Tetragonal BaSnZrNbO6 from first principles

BaSnZrNbO6 was derived from BaPbZrTiO6 (P4mm) by replacing Ti by Nb, then replacing Pb by Sn.

Structure relaxed by PBE in the program VASP. Relaxed separately: the machine-learned potential SevenNet-0.

Computing times, on virtual CPUs of a shared server
Method | k-points | One run
PBE (VASP) | 8×8×4 | 3.7 min on 1 CPU
r2SCAN (VASP) | 8×8×4 | 4.2 min on 2 CPUs
SevenNet-0 | n/a | under 1 s on 1 CPU
One run is the wall time to compute the 10-atom cell from scratch, at fixed geometry with those k-points, plus any analysis of its bands, orbitals and charges, which differs between methods.

A machine-learned potential finds that this structure, once disturbed, distorts and gains at least 37 meV per atom. The density of states is a broadened average over interpolated bands, and can be 20% or more from the value at the Fermi level itself.

Property | Method and value
Formation energy (eV/atom) | PBE gives −2.579, SevenNet-0 gives −2.560
Volume per atom (Å³) | PBE gives 14.36, SevenNet-0 gives 14.72
Density of states at E_F (states/eV per atom) | PBE gives 0.30

It has no band gap in PBE, and the states at the Fermi level are mainly Nb d.

At 0 K, SevenNet-0 finds it unstable, with imaginary vibration at the zone centre (down to 129i cm⁻¹).

The crystal is tetragonal (P4mm). Its primitive cell in extended XYZ format, in Å:
10
Lattice="0 -2.937 2.937 0 2.937 2.937 -8.3205 0 0" pbc="T T T"
O -2.2 -1.469 1.469
O -6.441 -1.469 1.469
O -2.2 1.469 1.469
O -6.441 1.469 1.469
O -0.153 0 2.937
O -4.387 0 2.937
Nb -6.478 0 2.937
Zr -2.261 0 2.937
Ba -4.491 0 0
Sn -0.392 0 0